Relaxed structures: Nb2WMo2

Films of Nb2WMo2 with (100) faces were cut to different thicknesses. Each has the bulk's composition, and bare surfaces. Indices refer to the conventional cell of the ordered crystal (C2/m). The in-plane lattice was held at the bulk's, and all atoms relaxed.

The (100) surface of Nb2WMo2 (C2/m), 6.5 Å film, relaxed in PBEsol (VASP):
5
Lattice="4.489 0 0 0 2.7683 0 0 0 18.1498" pbc="T T F"
Nb 0 2.74 6.614
Mo 2.245 0.893 7.823
W 0 1.839 9.075
Mo 2.245 0.017 10.327
Nb 0 0.939 11.536

The (100) surface of Nb2WMo2 (C2/m), 13.0 Å film, relaxed in PBEsol (VASP):
10
Lattice="4.489 0 0 0 2.7683 0 0 0 24.652" pbc="T T F"
Nb 0 2.669 6.619
Mo 2.245 0.891 7.809
W 0 1.828 9.057
Mo 2.245 2.763 10.343
Nb 0 0.902 11.657
Nb 2.245 1.847 12.995
Mo 0 2.755 14.309
W 2.245 0.921 15.595
Mo 0 1.858 16.843
Nb 2.245 0.081 18.033

The (100) surface of Nb2WMo2 (C2/m), 19.5 Å film, relaxed in PBEsol (VASP):
15
Lattice="4.489 0 0 0 2.7683 0 0 0 31.1543" pbc="T T F"
Nb 0 2.69 6.614
Mo 2.245 0.901 7.807
W 0 1.842 9.051
Mo 2.245 0.004 10.335
Nb 0 0.902 11.651
Nb 2.245 1.847 12.997
Mo 0 2.747 14.306
W 2.245 0.91 15.577
Mo 0 1.842 16.849
Nb 2.245 2.741 18.157
Nb 0 0.918 19.504
Mo 2.245 1.816 20.819
W 0 2.746 22.104
Mo 2.245 0.92 23.347
Nb 0 1.899 24.54
